Relaxed structures: HgGeSe

In HgGeSe, every Ge atom was replaced by Si, Sn or Pb. Each began in the structure of HgGeSe, and the atoms and the lattice relaxed within its symmetry.

HgGeSe (P21/m), unstable to distortion according to a learned potential, relaxed in r2SCAN (VASP) (doubtful: it relaxed to a cell whose proportions differ from the given one's by over 8%):
{"group": "P2_1/m", "cell": {"a": 4.23, "b": 3.899, "c": 9.532, "beta": 90.08}, "sites": [["Ge", "2e", 0.3177, 0.75, 0.8647], ["Hg", "2e", 0.2459, 0.75, 0.5613], ["Se", "2e", 0.2732, 0.75, 0.1398]]}

HgSiSe (P21/m), relaxed in r2SCAN (VASP):
{"group": "P2_1/m", "cell": {"a": 3.844, "b": 3.844, "c": 9.684, "beta": 90.08}, "sites": [["Hg", "2e", 0.2491, 0.25, 0.5836], ["Se", "2e", 0.2521, 0.25, 0.1305], ["Si", "2e", 0.2637, 0.25, 0.8739]]}

HgSnSe (started in P4/nmm), relaxed in r2SCAN (VASP):
{"group": "P2_1/m", "cell": {"a": 4.246, "b": 4.246, "c": 9.324, "beta": 90.04}, "sites": [["Hg", "2e", 0.25, 0.25, 0.5131], ["Se", "2e", 0.2503, 0.25, 0.1475], ["Sn", "2e", 0.2502, 0.25, 0.8485]]}

HgPbSe (P4/nmm), relaxed in WC (GPAW):
{"group": "P4/nmm", "origin": 2, "cell": {"a": 4.271, "c": 9.0}, "sites": [["Hg", "2c", 0.25, 0.25, 0.5165], ["Pb", "2c", 0.25, 0.25, 0.1711], ["Se", "2c", 0.25, 0.25, 0.8376]]}

HgPbSe (started in P4/nmm), relaxed in r2SCAN (VASP):
{"group": "P2_1/m", "cell": {"a": 4.347, "b": 4.344, "c": 9.247, "beta": 90.02}, "sites": [["Hg", "2e", 0.25, 0.25, 0.5074], ["Pb", "2e", 0.2503, 0.25, 0.161], ["Se", "2e", 0.2498, 0.25, 0.8397]]}

HgSnSe (P21/m), held on the lattice of HgGeSe, relaxed in PBEsol (VASP):
{"group": "P2_1/m", "cell": {"a": 3.925, "b": 3.924, "c": 9.34, "beta": 90.11}, "sites": [["Hg", "2e", 0.2499, 0.25, 0.4897], ["Se", "2e", 0.2493, 0.25, 0.8696], ["Sn", "2e", 0.2509, 0.25, 0.1743]]}
